Relaxed structures: Rh4Ni

Superlattices of Rh4Ni and Rh4Cu were built with (001) interfaces. Each has n planes of Ni and then n of Cu, and n was varied. Each stands free: its atoms and lattice relaxed, so the two kinds of layer share one in-plane lattice. The two pure crystals are given unstrained, in the same structure.

Rh4Ni (I4/mmm), relaxed in r2SCAN (VASP):
{"group": "I4/mmm", "cell": {"a": 2.68, "c": 18.311}, "sites": [["Ni", "2a", 0, 0, 0], ["Rh", "4e", 0, 0, 0.1978], ["Rh", "4e", 0, 0, 0.4061]]}

Rh4Ni (I4/mmm), relaxed in PBEsol (VASP):
{"group": "I4/mmm", "cell": {"a": 2.66, "c": 18.253}, "sites": [["Ni", "2a", 0, 0, 0], ["Rh", "4e", 0, 0, 0.1979], ["Rh", "4e", 0, 0, 0.4054]]}

Rh8CuNi (P4/mmm), 1 + 1 superlattice, relaxed in PBEsol (VASP):
{"group": "P4/mmm", "cell": {"a": 2.669, "c": 18.3}, "sites": [["Cu", "1a", 0, 0, 0], ["Ni", "1d", 0.5, 0.5, 0.5], ["Rh", "2g", 0, 0, 0.1997], ["Rh", "2g", 0, 0, 0.4061], ["Rh", "2h", 0.5, 0.5, 0.0987], ["Rh", "2h", 0.5, 0.5, 0.3034]]}

Rh8CuNi (P4/nmm), 2 + 2 superlattice, relaxed in PBEsol (VASP):
{"group": "P4/nmm", "origin": 2, "cell": {"a": 2.669, "c": 36.605}, "sites": [["Cu", "2c", 0.25, 0.25, 0.1259], ["Ni", "2c", 0.25, 0.25, 0.6241], ["Rh", "2c", 0.25, 0.25, 0.026], ["Rh", "2c", 0.25, 0.25, 0.2258], ["Rh", "2c", 0.25, 0.25, 0.329], ["Rh", "2c", 0.25, 0.25, 0.4229], ["Rh", "2c", 0.25, 0.25, 0.5259], ["Rh", "2c", 0.25, 0.25, 0.7224], ["Rh", "2c", 0.25, 0.25, 0.8247], ["Rh", "2c", 0.25, 0.25, 0.9234]]}

Rh4Cu (I4/mmm), relaxed in PBEsol (VASP):
{"group": "I4/mmm", "cell": {"a": 2.672, "c": 18.404}, "sites": [["Cu", "2a", 0, 0, 0], ["Rh", "4e", 0, 0, 0.1984], ["Rh", "4e", 0, 0, 0.4023]]}
